Relaxed structures: MgAu4Zn2Al

In MgAu4Zn2Al, one Al atom in 4 was replaced by Si, Ge or Pb. All runs used one cell of 32 atoms, in which the atoms and the lattice relaxed.

MgAu4Zn2Al (R-3m), relaxed in PBEsol:
{"group": "R-3m", "cell": {"a": 4.481, "c": 21.951}, "sites": [["Al", "3b", 0, 0, 0.5], ["Au", "6c", 0, 0, 0.1292], ["Au", "6c", 0, 0, 0.3803], ["Mg", "3a", 0, 0, 0], ["Zn", "6c", 0, 0, 0.2547]]}

MgAu4Zn2Al (R-3m), relaxed in r2SCAN+rVV10:
{"group": "R-3m", "cell": {"a": 4.482, "c": 21.957}, "sites": [["Al", "3b", 0, 0, 0.5], ["Au", "6c", 0, 0, 0.129], ["Au", "6c", 0, 0, 0.38], ["Mg", "3a", 0, 0, 0], ["Zn", "6c", 0, 0, 0.2544]]}

Si substituting for Al in MgAu4Zn2Al (R-3m), 1 in 4, relaxed in r2SCAN:
{"group": "R-3m", "cell": {"a": 9.013, "c": 22.091}, "sites": [["Al", "9e", 0, 0.5, 0], ["Au", "6c", 0, 0, 0.1179], ["Au", "6c", 0, 0, 0.3712], ["Au", "18h", 0.0001, 0.5, 0.1196], ["Au", "18h", 0.0036, 0.5018, 0.3708], ["Mg", "3b", 0, 0, 0.5], ["Mg", "9d", 0, 0.5, 0.5], ["Si", "3a", 0, 0, 0], ["Zn", "6c", 0, 0, 0.2439], ["Zn", "18h", 0.0029, 0.5015, 0.2445]]}

Si substituting for Al in MgAu4Zn2Al (R-3m), 1 in 4, relaxed in PBEsol:
{"group": "R-3m", "cell": {"a": 8.968, "c": 21.953}, "sites": [["Al", "9e", 0, 0.5, 0], ["Au", "6c", 0, 0, 0.1185], ["Au", "6c", 0, 0, 0.3711], ["Au", "18h", 0.0002, 0.5001, 0.1198], ["Au", "18h", 0.0027, 0.5013, 0.3709], ["Mg", "3b", 0, 0, 0.5], ["Mg", "9d", 0, 0.5, 0.5], ["Si", "3a", 0, 0, 0], ["Zn", "6c", 0, 0, 0.2443], ["Zn", "18h", 0.0021, 0.5011, 0.2449]]}

Si substituting for Al in MgAu4Zn2Al (R-3m), 1 in 4, relaxed in r2SCAN+rVV10:
{"group": "R-3m", "cell": {"a": 8.967, "c": 21.988}, "sites": [["Al", "9d", 0, 0.5, 0.5], ["Au", "6c", 0, 0, 0.1287], ["Au", "6c", 0, 0, 0.3815], ["Au", "18h", 0, 0.5, 0.3801], ["Au", "18h", 0.0026, 0.5013, 0.871], ["Mg", "3a", 0, 0, 0], ["Mg", "9e", 0, 0.5, 0], ["Si", "3b", 0, 0, 0.5], ["Zn", "6c", 0, 0, 0.2555], ["Zn", "18h", 0.0028, 0.5014, 0.7448]]}

Ge substituting for Al in MgAu4Zn2Al (R-3m), 1 in 4, relaxed in r2SCAN:
{"group": "R-3m", "cell": {"a": 9.039, "c": 22.131}, "sites": [["Al", "9e", 0, 0.5, 0], ["Au", "6c", 0, 0, 0.1237], ["Au", "6c", 0, 0, 0.373], ["Au", "18h", 0.0026, 0.5013, 0.1201], ["Au", "18h", 0.0138, 0.5069, 0.3717], ["Ge", "3a", 0, 0, 0], ["Mg", "3b", 0, 0, 0.5], ["Mg", "9d", 0, 0.5, 0.5], ["Zn", "6c", 0, 0, 0.2449], ["Zn", "18h", 0.002, 0.501, 0.7543]]}

Ge substituting for Al in MgAu4Zn2Al (R-3m), 1 in 4, relaxed in PBEsol:
{"group": "R-3m", "cell": {"a": 8.994, "c": 21.999}, "sites": [["Al", "9e", 0, 0.5, 0], ["Au", "6c", 0, 0, 0.1239], ["Au", "6c", 0, 0, 0.3727], ["Au", "18h", 0.0023, 0.5011, 0.1202], ["Au", "18h", 0.0124, 0.5062, 0.3717], ["Ge", "3a", 0, 0, 0], ["Mg", "3b", 0, 0, 0.5], ["Mg", "9d", 0, 0.5, 0.5], ["Zn", "6c", 0, 0, 0.2454], ["Zn", "18h", 0.0025, 0.5013, 0.754]]}

Ge substituting for Al in MgAu4Zn2Al (R-3m), 1 in 4, relaxed in r2SCAN+rVV10:
{"group": "R-3m", "cell": {"a": 8.993, "c": 22.026}, "sites": [["Al", "9e", 0, 0.5, 0], ["Au", "6c", 0, 0, 0.1238], ["Au", "6c", 0, 0, 0.373], ["Au", "18h", 0.0024, 0.5012, 0.1204], ["Au", "18h", 0.0125, 0.5063, 0.372], ["Ge", "3a", 0, 0, 0], ["Mg", "3b", 0, 0, 0.5], ["Mg", "9d", 0, 0.5, 0.5], ["Zn", "6c", 0, 0, 0.2453], ["Zn", "18h", 0.0018, 0.5009, 0.754]]}

Pb substituting for Al in MgAu4Zn2Al (R-3m), 1 in 4, relaxed in r2SCAN:
{"group": "R-3m", "cell": {"a": 9.114, "c": 22.318}, "sites": [["Al", "9e", 0, 0.5, 0], ["Au", "6c", 0, 0, 0.1304], ["Au", "6c", 0, 0, 0.3757], ["Au", "18h", 0.0033, 0.5017, 0.1197], ["Au", "18h", 0.0282, 0.5141, 0.3722], ["Mg", "3b", 0, 0, 0.5], ["Mg", "9d", 0, 0.5, 0.5], ["Pb", "3a", 0, 0, 0], ["Zn", "6c", 0, 0, 0.2462], ["Zn", "18h", 0.0026, 0.5013, 0.7556]]}

Pb substituting for Al in MgAu4Zn2Al (R-3m), 1 in 4, relaxed in PBEsol:
{"group": "R-3m", "cell": {"a": 9.061, "c": 22.168}, "sites": [["Al", "9e", 0, 0.5, 0], ["Au", "6c", 0, 0, 0.1303], ["Au", "6c", 0, 0, 0.375], ["Au", "18h", 0.0027, 0.5013, 0.1199], ["Au", "18h", 0.0265, 0.5133, 0.3723], ["Mg", "3b", 0, 0, 0.5], ["Mg", "9d", 0, 0.5, 0.5], ["Pb", "3a", 0, 0, 0], ["Zn", "6c", 0, 0, 0.2465], ["Zn", "18h", 0.0028, 0.5014, 0.755]]}

Pb substituting for Al in MgAu4Zn2Al (R-3m), 1 in 4, relaxed in r2SCAN+rVV10:
{"group": "R-3m", "cell": {"a": 9.064, "c": 22.206}, "sites": [["Al", "9d", 0, 0.5, 0.5], ["Au", "6c", 0, 0, 0.1247], ["Au", "6c", 0, 0, 0.3697], ["Au", "18h", 0.0033, 0.5017, 0.6201], ["Au", "18h", 0.0267, 0.5133, 0.8726], ["Mg", "3a", 0, 0, 0], ["Mg", "9e", 0, 0.5, 0], ["Pb", "3b", 0, 0, 0.5], ["Zn", "6c", 0, 0, 0.2536], ["Zn", "18h", 0.0025, 0.5012, 0.255]]}
